Computed properties of W2PtAg (Amm2)

The starting structure is that of MoPt (Amm2), with Mo replaced by W and half of the Pt replaced by Ag in one ordered arrangement.

Method
We optimised the atoms and lattice with plane-wave r2SCAN, keeping the symmetry. For comparison we relaxed it with PBEsol.

Computing times, on virtual CPUs of a shared Intel Xeon server
Method | k-points | One run
r2SCAN | 8×8×8 | 4.1 min on 1 CPU
PBEsol | 8×8×8 | 2.8 min on 1 CPU
r2SCAN+SOC | 8×8×8 | 2.9 min on 4 CPUs
HSE06 | 7×7×7 | 1.7 min on 8 CPUs
One run is the wall time to compute the 8-atom cell from scratch, at fixed geometry with those k-points, plus any analysis of its bands, orbitals and charges, which differs between methods.

The resistivity is only the part that phonons cause in a perfect, ordered crystal, by the Boltzmann equation with harmonic phonons and no thermal expansion. In tests, half of 74 compounds measured 1.1 to 2 times r2SCAN's value, or 1.2 to 2.1 times PBEsol's, in part from their defects. A quarter measured more, carbides often several times as much, and a few about a third less than was computed. Spin-orbit coupling is left out, and can matter with Pt or W: in tests with Ta, W, Re, Ir and Pt, leaving it out put the resistivity 4 to 36% low. With a mean free path under about 3 nm a real metal's resistivity begins to saturate. That is left out, and may be why PBEsol puts titanium's and vanadium's about 25% high. Vanadium's is 60% high in r2SCAN, which makes its coupling too strong. The mean over directions is the inverse of the mean conductivity, and is near a polycrystal's value.

Structure
The crystal is orthorhombic (Amm2). Its primitive cell in POSCAR format:
W2PtAg
1.0
4.5557 0 0
0 2.8409 4.8794
0 -2.8409 4.8794
Ag W Pt
2 4 2
Direct
0 0.8387 0.8387
0.5 0.1653 0.1653
0 0.3383 0.3383
0.5 0.6642 0.6642
0 0.8179 0.3464
0 0.3464 0.8179
0.5 0.1638 0.6657
0.5 0.6657 0.1638

Stability
At 0 K, r2SCAN finds no imaginary vibration in a supercell of 96 atoms. In r2SCAN it is unstable against its elements.

Properties
Method | Formation energy (eV/atom) | Volume per atom (Å³) | Resistivity from phonons at 300 K (mean over directions), in μΩ cm | Bulk modulus (GPa)
r2SCAN | 0.394 | 15.79 | 89.7 | n/a
PBEsol | 0.314 | 15.52 | 72.0 | 256

It has no band gap in r2SCAN, and the states at the Fermi level are mainly W d. It has none in HSE06 either. The machine-learned potential SevenNet-0 has no result, as its cell changes shape by over a third as it relaxes.